Relaxed structures: Ge4Sb3Br3

In Ge4Sb3Br3, every Ge atom was replaced by Si or Sn. Each began in the structure of Ge4Sb3Br3, and the atoms and the lattice relaxed within its symmetry.

Si4Sb3Br3 (P21/m), held on the lattice of Ge4Sb3Br3, relaxed in rev-vdW-DF2 (VASP):
{"group": "P2_1/m", "cell": {"a": 10.311, "b": 4.06, "c": 14.068, "beta": 98.72}, "sites": [["Br", "2e", 0.1207, 0.25, 0.9725], ["Br", "2e", 0.1397, 0.75, 0.4546], ["Br", "2e", 0.4607, 0.25, 0.865], ["Sb", "2e", 0.1258, 0.75, 0.7424], ["Sb", "2e", 0.2623, 0.25, 0.2332], ["Sb", "2e", 0.4083, 0.25, 0.5799], ["Si", "2e", 0.1142, 0.75, 0.2855], ["Si", "2e", 0.2601, 0.75, 0.9284], ["Si", "2e", 0.2858, 0.25, 0.7315], ["Si", "2e", 0.4291, 0.25, 0.3875]]}
